Orthorhombic CsRbMgCdSb2 from first principles

CsRbMgCdSb2 was built from CsRbMg2Sb2 (P4mm) by making a 1 + 1 superlattice of Mg and Cd (100) planes.

r2SCAN: meta-GGA DFT (our DFT code), gave the structure
HSE06: hybrid DFT (our DFT code), relaxed for itself
PBEsol: plane-wave DFT (our DFT code), relaxed for itself
LDA+SOC: plane-wave DFT (GPAW), at the r2SCAN geometry

Computing times, on virtual CPUs of a shared AMD EPYC server
Method | k-points | One run
r2SCAN (our DFT code) | 5×5×3 | 43 s on 1 CPU
r2SCAN (VASP) | 5×5×3 | not given
PBEsol (our DFT code) | 5×5×3 | 28 s on 1 CPU
LDA+SOC (GPAW) | 5×5×3 | not given
r2SCAN+rVV10 (VASP) | 5×5×3 | not given
HSE06 (our DFT code) | 5×5×3 | 79 s on 2 CPUs
HSEsol (our DFT code) | 5×5×3 | 68 s on 2 CPUs
One run is the wall time to compute the 6-atom cell from scratch, at fixed geometry with those k-points, plus any analysis of its bands, orbitals and charges, which differs between methods.

The crystal is orthorhombic (Pmm2). Its primitive cell in extended XYZ format, in Å:
6
Lattice="-4.9102 0 0 0 0 -4.9135 0 -8.8897 0" pbc="T T T"
Cd 0 -5.74 -2.457
Mg -2.455 -5.739 0
Rb -2.455 -2.739 -2.457
Sb 0 -4.075 0
Sb -2.455 -7.381 -2.457
Cs 0 -0.028 0

At 0 K, PBEsol finds no imaginary vibration at the zone centre.

Property | r2SCAN | HSE06 | PBEsol | LDA+SOC
Band gap (eV) | 0.57 | 0.78 | 0.22 | 0.00
Formation energy (eV/atom) | −0.631 | −0.580 | −0.500 | n/a
Volume per atom (Å³) | 35.75 | 35.86 | 34.31 | n/a
Bulk modulus (GPa) | 20 | 18 | 20 | n/a
Harmonic-mean electron mass (m_e) | 0.179 | 0.180 | n/a | n/a
Harmonic-mean hole mass (m_e) | 0.42 | 0.40 | n/a | n/a
Shear modulus (GPa) | 11 | 12 | 12 | n/a
Debye temperature from elasticity (K) | 158 | 161 | 160 | n/a

In r2SCAN the gap is indirect; the valence edge is mainly Sb p. Local-orbital optB88-vdW in the program CP2K has no result, as it failed a test of convergence.